Relaxed structures: GaSe

In GaSe, one Se atom in 16 (site 2 of 2) was replaced by Mg, Pt or Pb. All runs used one cell of 32 atoms, in which the atoms and the lattice relaxed.

Mg substituting for Se (site 2 of 2) in GaSe (P-6m2), 1 in 16, relaxed in r2SCAN+rVV10:
{"group": "P3m1", "cell": {"a": 7.516, "c": 15.683}, "sites": [["Ga", "1b", "1/3", "2/3", 0.4115], ["Ga", "1b", "1/3", "2/3", 0.5698], ["Ga", "1c", "2/3", "1/3", 0.0801], ["Ga", "1c", "2/3", "1/3", 0.9253], ["Ga", "3d", 0.1518, 0.3036, 0.0813], ["Ga", "3d", 0.1641, 0.3282, 0.9252], ["Ga", "3d", 0.3339, 0.1669, 0.5747], ["Ga", "3d", 0.3372, 0.1686, 0.4202], ["Mg", "1a", 0, 0, 0.2057], ["Se", "1a", 0, 0, 0.8461], ["Se", "1c", "2/3", "1/3", 0.344], ["Se", "1c", "2/3", "1/3", 0.648], ["Se", "3d", 0.004, 0.502, 0.149], ["Se", "3d", 0.1612, 0.3223, 0.342], ["Se", "3d", 0.168, 0.3359, 0.6456], ["Se", "3d", 0.5, 0.0001, 0.8519]]}

Mg substituting for Se (site 2 of 2) in GaSe (P-6m2), 1 in 16, relaxed in rVV10:
{"group": "P3m1", "cell": {"a": 7.711, "c": 15.726}, "sites": [["Ga", "1b", "1/3", "2/3", 0.4117], ["Ga", "1b", "1/3", "2/3", 0.5731], ["Ga", "1c", "2/3", "1/3", 0.0799], ["Ga", "1c", "2/3", "1/3", 0.9225], ["Ga", "3d", 0.1526, 0.3052, 0.0818], ["Ga", "3d", 0.1642, 0.3285, 0.9223], ["Ga", "3d", 0.3339, 0.167, 0.5773], ["Ga", "3d", 0.3375, 0.1687, 0.4202], ["Mg", "1a", 0, 0, 0.2064], ["Se", "1a", 0, 0, 0.8422], ["Se", "1c", "2/3", "1/3", 0.3429], ["Se", "1c", "2/3", "1/3", 0.6516], ["Se", "3d", 0.0028, 0.5014, 0.1502], ["Se", "3d", 0.1609, 0.3217, 0.3408], ["Se", "3d", 0.1676, 0.3351, 0.6493], ["Se", "3d", 0.5003, 0.0006, 0.8479]]}

Pt substituting for Se (site 2 of 2) in GaSe (P-6m2), 1 in 16, relaxed in r2SCAN+rVV10:
{"group": "P3m1", "cell": {"a": 7.494, "c": 15.675}, "sites": [["Ga", "1b", "1/3", "2/3", 0.4122], ["Ga", "1b", "1/3", "2/3", 0.569], ["Ga", "1c", "2/3", "1/3", 0.0823], ["Ga", "1c", "2/3", "1/3", 0.9283], ["Ga", "3d", 0.1545, 0.309, 0.0839], ["Ga", "3d", 0.163, 0.326, 0.9282], ["Ga", "3d", 0.3333, 0.1666, 0.573], ["Ga", "3d", 0.3341, 0.1671, 0.4184], ["Pt", "1a", 0, 0, 0.1716], ["Se", "1a", 0, 0, 0.8483], ["Se", "1c", "2/3", "1/3", 0.3446], ["Se", "1c", "2/3", "1/3", 0.6468], ["Se", "3d", 0.0012, 0.5006, 0.1526], ["Se", "3d", 0.0018, 0.5009, 0.8559], ["Se", "3d", 0.1631, 0.3263, 0.3416], ["Se", "3d", 0.1681, 0.3361, 0.6453]]}

Pt substituting for Se (site 2 of 2) in GaSe (P-6m2), 1 in 16, relaxed in rVV10:
{"group": "P3m1", "cell": {"a": 7.684, "c": 15.673}, "sites": [["Ga", "1b", "1/3", "2/3", 0.4116], ["Ga", "1b", "1/3", "2/3", 0.5717], ["Ga", "1c", "2/3", "1/3", 0.0828], ["Ga", "1c", "2/3", "1/3", 0.9257], ["Ga", "3d", 0.1554, 0.3108, 0.0843], ["Ga", "3d", 0.1635, 0.327, 0.9255], ["Ga", "3d", 0.3333, 0.1666, 0.5758], ["Ga", "3d", 0.3342, 0.1671, 0.4182], ["Pt", "1a", 0, 0, 0.1717], ["Se", "1a", 0, 0, 0.8448], ["Se", "1c", "2/3", "1/3", 0.3432], ["Se", "1c", "2/3", "1/3", 0.6508], ["Se", "3d", 0.0009, 0.5005, 0.1545], ["Se", "3d", 0.0015, 0.5007, 0.8517], ["Se", "3d", 0.1628, 0.3255, 0.34], ["Se", "3d", 0.168, 0.3361, 0.6494]]}

Pb substituting for Se (site 2 of 2) in GaSe (P-6m2), 1 in 16, relaxed in r2SCAN+rVV10:
{"group": "P3m1", "cell": {"a": 7.496, "c": 16.359}, "sites": [["Ga", "1b", "1/3", "2/3", 0.4319], ["Ga", "1b", "1/3", "2/3", 0.5801], ["Ga", "1c", "2/3", "1/3", 0.07], ["Ga", "1c", "2/3", "1/3", 0.9205], ["Ga", "3d", 0.1589, 0.3179, 0.0666], ["Ga", "3d", 0.1672, 0.3343, 0.9179], ["Ga", "3d", 0.3339, 0.1669, 0.5781], ["Ga", "3d", 0.3349, 0.1675, 0.4293], ["Pb", "1a", 0, 0, 0.1861], ["Se", "1a", 0, 0, 0.8468], ["Se", "1c", "2/3", "1/3", 0.3568], ["Se", "1c", "2/3", "1/3", 0.649], ["Se", "3d", 0.0027, 0.5013, 0.1387], ["Se", "3d", 0.166, 0.332, 0.6491], ["Se", "3d", 0.1679, 0.3359, 0.3594], ["Se", "3d", 0.5012, 0.0025, 0.8473]]}

Pb substituting for Se (site 2 of 2) in GaSe (P-6m2), 1 in 16, relaxed in rVV10:
{"group": "P3m1", "cell": {"a": 7.686, "c": 16.301}, "sites": [["Ga", "1b", "1/3", "2/3", 0.4305], ["Ga", "1b", "1/3", "2/3", 0.5821], ["Ga", "1c", "2/3", "1/3", 0.0723], ["Ga", "1c", "2/3", "1/3", 0.9191], ["Ga", "3d", 0.1586, 0.3172, 0.0685], ["Ga", "3d", 0.1674, 0.3348, 0.9159], ["Ga", "3d", 0.3338, 0.1669, 0.5796], ["Ga", "3d", 0.3353, 0.1677, 0.4273], ["Pb", "1a", 0, 0, 0.1914], ["Se", "1a", 0, 0, 0.8435], ["Se", "1c", "2/3", "1/3", 0.3529], ["Se", "1c", "2/3", "1/3", 0.6518], ["Se", "3d", 0.0024, 0.5012, 0.1423], ["Se", "3d", 0.1658, 0.3316, 0.6522], ["Se", "3d", 0.1681, 0.3363, 0.3559], ["Se", "3d", 0.5015, 0.0031, 0.8438]]}
